Li2MnV2O7 (Cmcm)

The starting structure is that of Li2CaTa2O7 (Cmcm), with Ca replaced by Mn, and Ta replaced by V.

VASP relaxed the atoms and the lattice in PBE+U, with PBE PAW potentials (Li_sv, O, V_pv, Mn_pv), a 520 eV cutoff, Gaussian smearing of 0.05 eV, U = 3.25 eV on V d, U = 3.9 eV on Mn d and 5×5×4 k-points along the computed cell's own vectors. r2SCAN was run once at that geometry, with no U, from the same starting spins. The spins are collinear and spin–orbit coupling is left out, so no moment has an orbital part. An atom's moment is the part within a sphere round it, so the atoms' moments needn't add up to the cell's. In a test, such moments on V to Ni lay typically 0.2 to 0.4 μB from measured ordered moments. In a test, a search of spin orders like the one below ended with antiparallel spins for three in four known antiferromagnets, and with parallel ones for seven in eight ferromagnets.

Computing times, on virtual CPUs of a shared server
Method | k-points | Work | Runs | Total CPU time
PBE+U (VASP) | 5×5×4 | 1 cell of 24 atoms, relaxed | 5 | 4.5 h
r2SCAN (VASP) | 5×5×4 | 1 cell of 24 atoms, fixed geometry | 1 | 1.9 h
A total includes any relaxation, mostly from another method's geometry, and further runs for band edges, spin states, other properties or references, whose cells and meshes can differ.

A machine-learned potential finds that the relaxed structure, once disturbed, distorts and gains about 30 meV per atom or more. The PBE+U formation energy is against the pure elements, each relaxed by the same method but with no U on V or Mn. It includes the fitted corrections of Wang et al. (2021) that the Materials Project uses: −0.687 eV for each O, −1.700 eV for each V and −1.668 eV for each Mn. In a test on known compounds, such values lay typically 0.05 eV per atom from measured enthalpies, and over 0.18 in one case of ten. It doesn't show whether the crystal is stable against other compounds.

The crystal is orthorhombic (Cmcm). Its 24-atom cell in extended XYZ format, in Å:
24
Lattice="8.8483 -2.5957 0 8.8483 2.5957 0 0 0 5.3469" pbc="T T T"
Li 12.989 0 2.673
Li 12.989 0 0
Li 4.707 0 2.673
Li 4.707 0 0
O 8.848 0.706 1.337
O 8.848 -0.706 4.01
O 14.037 -0.924 1.337
O 14.037 0.924 4.01
O 3.659 0.924 4.01
O 3.659 -0.924 1.337
O 6.669 0 2.673
O 6.669 0 0
O 11.027 0 2.673
O 11.027 0 0
O 16.307 0 2.673
O 16.307 0 0
O 1.39 0 2.673
O 1.39 0 0
V 6.912 1.286 1.337
V 6.912 -1.286 4.01
V 10.784 -1.286 4.01
V 10.784 1.286 1.337
Mn 8.848 -1.399 1.337
Mn 8.848 1.399 4.01

Spin moments in μB, in the same order of atoms:
PBE+U: 0.00 0.00 0.00 0.00 −0.02 0.02 0.00 0.00 0.00 0.00 0.00 0.00 0.00 0.00 0.00 0.00 0.00 0.00 0.00 0.00 0.00 0.00 4.61 −4.61
r2SCAN: 0.00 0.00 0.00 0.00 −0.02 0.02 0.00 0.00 0.00 0.00 0.00 0.00 0.00 0.00 0.00 0.00 0.00 0.00 0.00 0.00 0.00 0.00 4.49 −4.49

Property | Method and value
Net spin moment of the 24-atom cell | PBE+U gives 0.00 μB, r2SCAN gives 0.00 μB
Formation energy | PBE+U gives −2.269 eV/atom
Volume | PBE+U gives 10.23 Å³ per atom

In PBE+U the state given has antiparallel spins that cancel, and a gap at the computed k-points. Its spins started with sizes of 5 μB on Mn. The crystal was first relaxed from a start with parallel spins, and one other pattern of signs was then tried at that geometry. That lay 1 meV per atom of Mn below the first state, so it was relaxed in its turn and is the one given. The first had parallel spins, with a net moment of 10.00 μB for this cell. So small a difference leaves the true order open. The relaxation kept the symmetry of the atoms and their starting spins. Any distortions of under 0.02 Å were then averaged out.